Relaxed structures: KCdCO3F

In KCdCO3F, every F atom was replaced by H or Cl. Each began in the structure of KCdCO3F, and the atoms and the lattice relaxed within its symmetry.

KCdCO3F (P-6m2), unstable to distortion according to a learned potential, relaxed in PBEsol (GPAW):
{"group": "P-6m2", "cell": {"a": 5.028, "c": 4.402}, "sites": [["C", "1b", 0, 0, 0.5], ["Cd", "1d", "1/3", "2/3", 0.5], ["F", "1c", "1/3", "2/3", 0], ["K", "1e", "2/3", "1/3", 0], ["O", "3k", 0.2958, 0.1479, 0.5]]}

KCdCO3F (P-6m2), unstable to distortion according to a learned potential, relaxed in PBEsol+D3(BJ) (VASP):
{"group": "P-6m2", "cell": {"a": 5.009, "c": 4.394}, "sites": [["C", "1b", 0, 0, 0.5], ["Cd", "1d", "1/3", "2/3", 0.5], ["F", "1c", "1/3", "2/3", 0], ["K", "1e", "2/3", "1/3", 0], ["O", "3k", 0.2974, 0.1487, 0.5]]}

KCdCO3F (P-6m2), unstable to distortion according to a learned potential, relaxed in SCAN (VASP):
{"group": "P-6m2", "cell": {"a": 5.036, "c": 4.422}, "sites": [["C", "1b", 0, 0, 0.5], ["Cd", "1d", "1/3", "2/3", 0.5], ["F", "1c", "1/3", "2/3", 0], ["K", "1e", "2/3", "1/3", 0], ["O", "3k", 0.2945, 0.1472, 0.5]]}

KCdCO3F (P-6m2), unstable to distortion according to a learned potential, relaxed in LDA (CP2K):
{"group": "P-6m2", "cell": {"a": 4.98, "c": 4.367}, "sites": [["C", "1b", 0, 0, 0.5], ["Cd", "1d", "1/3", "2/3", 0.5], ["F", "1c", "1/3", "2/3", 0], ["K", "1e", "2/3", "1/3", 0], ["O", "3k", 0.2975, 0.1488, 0.5]]}

KCdCO3H (P-6m2), unstable to distortion according to a learned potential, relaxed in PBEsol (GPAW):
{"group": "P-6m2", "cell": {"a": 5.275, "c": 3.821}, "sites": [["C", "1b", 0, 0, 0.5], ["Cd", "1d", "1/3", "2/3", 0.5], ["H", "1c", "1/3", "2/3", 0], ["K", "1e", "2/3", "1/3", 0], ["O", "3k", 0.2823, 0.1412, 0.5]]}

KCdCO3H (P-6m2), unstable to distortion according to a learned potential, relaxed in PBEsol+D3(BJ) (VASP):
{"group": "P-6m2", "cell": {"a": 5.245, "c": 3.791}, "sites": [["C", "1b", 0, 0, 0.5], ["Cd", "1d", "1/3", "2/3", 0.5], ["H", "1c", "1/3", "2/3", 0], ["K", "1e", "2/3", "1/3", 0], ["O", "3k", 0.2842, 0.1421, 0.5]]}

KCdCO3H (P-6m2), unstable to distortion according to a learned potential, relaxed in SCAN (VASP):
{"group": "P-6m2", "cell": {"a": 5.282, "c": 3.836}, "sites": [["C", "1b", 0, 0, 0.5], ["Cd", "1d", "1/3", "2/3", 0.5], ["H", "1c", "1/3", "2/3", 0], ["K", "1e", "2/3", "1/3", 0], ["O", "3k", 0.281, 0.1405, 0.5]]}

KCdCO3H (P-6m2), unstable to distortion according to a learned potential, relaxed in LDA (CP2K):
{"group": "P-6m2", "cell": {"a": 5.22, "c": 3.76}, "sites": [["C", "1b", 0, 0, 0.5], ["Cd", "1d", "1/3", "2/3", 0.5], ["H", "1c", "1/3", "2/3", 0], ["K", "1e", "2/3", "1/3", 0], ["O", "3k", 0.2842, 0.1421, 0.5]]}

KCdCO3Cl (P-6m2), unstable to distortion according to a learned potential, relaxed in PBEsol (GPAW):
{"group": "P-6m2", "cell": {"a": 5.083, "c": 5.038}, "sites": [["C", "1b", 0, 0, 0.5], ["Cd", "1d", "1/3", "2/3", 0.5], ["Cl", "1c", "1/3", "2/3", 0], ["K", "1e", "2/3", "1/3", 0], ["O", "3k", 0.2937, 0.1468, 0.5]]}

KCdCO3Cl (P-6m2), unstable to distortion according to a learned potential, relaxed in PBEsol+D3(BJ) (VASP):
{"group": "P-6m2", "cell": {"a": 5.054, "c": 4.994}, "sites": [["C", "1b", 0, 0, 0.5], ["Cd", "1d", "1/3", "2/3", 0.5], ["Cl", "1c", "1/3", "2/3", 0], ["K", "1e", "2/3", "1/3", 0], ["O", "3k", 0.2958, 0.1479, 0.5]]}

KCdCO3Cl (P-6m2), unstable to distortion according to a learned potential, relaxed in SCAN (VASP):
{"group": "P-6m2", "cell": {"a": 5.091, "c": 5.063}, "sites": [["C", "1b", 0, 0, 0.5], ["Cd", "1d", "1/3", "2/3", 0.5], ["Cl", "1c", "1/3", "2/3", 0], ["K", "1e", "2/3", "1/3", 0], ["O", "3k", 0.2924, 0.1462, 0.5]]}

KCdCO3Cl (P-6m2), unstable to distortion according to a learned potential, relaxed in LDA (CP2K):
{"group": "P-6m2", "cell": {"a": 5.027, "c": 5.008}, "sites": [["C", "1b", 0, 0, 0.5], ["Cd", "1d", "1/3", "2/3", 0.5], ["Cl", "1c", "1/3", "2/3", 0], ["K", "1e", "2/3", "1/3", 0], ["O", "3k", 0.2957, 0.1479, 0.5]]}

KCdCO3H (P-6m2), held on the lattice of KCdCO3F, relaxed in r2SCAN (VASP):
{"group": "P-6m2", "cell": {"a": 5.052, "c": 4.435}, "sites": [["C", "1b", 0, 0, 0.5], ["Cd", "1d", "1/3", "2/3", 0.5], ["H", "1c", "1/3", "2/3", 0], ["K", "1e", "2/3", "1/3", 0], ["O", "3k", 0.2945, 0.1472, 0.5]]}

KCdCO3H (P-6m2), held on the lattice of KCdCO3F, relaxed in PBEsol (GPAW):
{"group": "P-6m2", "cell": {"a": 5.028, "c": 4.403}, "sites": [["C", "1b", 0, 0, 0.5], ["Cd", "1d", "1/3", "2/3", 0.5], ["H", "1c", "1/3", "2/3", 0], ["K", "1e", "2/3", "1/3", 0], ["O", "3k", 0.2959, 0.1479, 0.5]]}

KCdCO3H (P-6m2), held on the lattice of KCdCO3F, relaxed in PBEsol+D3(BJ) (VASP):
{"group": "P-6m2", "cell": {"a": 5.009, "c": 4.394}, "sites": [["C", "1b", 0, 0, 0.5], ["Cd", "1d", "1/3", "2/3", 0.5], ["H", "1c", "1/3", "2/3", 0], ["K", "1e", "2/3", "1/3", 0], ["O", "3k", 0.2974, 0.1487, 0.5]]}

KCdCO3H (P-6m2), held on the lattice of KCdCO3F, relaxed in SCAN (VASP):
{"group": "P-6m2", "cell": {"a": 5.036, "c": 4.422}, "sites": [["C", "1b", 0, 0, 0.5], ["Cd", "1d", "1/3", "2/3", 0.5], ["H", "1c", "1/3", "2/3", 0], ["K", "1e", "2/3", "1/3", 0], ["O", "3k", 0.2945, 0.1473, 0.5]]}

KCdCO3H (P-6m2), held on the lattice of KCdCO3F, relaxed in LDA (CP2K):
{"group": "P-6m2", "cell": {"a": 4.98, "c": 4.367}, "sites": [["C", "1b", 0, 0, 0.5], ["Cd", "1d", "1/3", "2/3", 0.5], ["H", "1c", "1/3", "2/3", 0], ["K", "1e", "2/3", "1/3", 0], ["O", "3k", 0.2975, 0.1488, 0.5]]}
